Relaxed structures: HfZr2TiS8

In HfZr2TiS8, every Ti atom was replaced by V or Mo. Each began in the structure of HfZr2TiS8, and the atoms and the lattice relaxed within its symmetry.

HfZr2TiS8 (P3m1), relaxed in rev-vdW-DF2 (VASP):
{"group": "P3m1", "cell": {"a": 3.587, "c": 23.068}, "sites": [["Hf", "1a", 0, 0, 0.0035], ["S", "1b", "1/3", "2/3", 0.067], ["S", "1b", "1/3", "2/3", 0.3081], ["S", "1b", "1/3", "2/3", 0.5611], ["S", "1b", "1/3", "2/3", 0.8147], ["S", "1c", "2/3", "1/3", 0.1919], ["S", "1c", "2/3", "1/3", 0.4318], ["S", "1c", "2/3", "1/3", 0.6854], ["S", "1c", "2/3", "1/3", 0.94], ["Ti", "1a", 0, 0, 0.25], ["Zr", "1a", 0, 0, 0.4965], ["Zr", "1a", 0, 0, 0.7501]]}
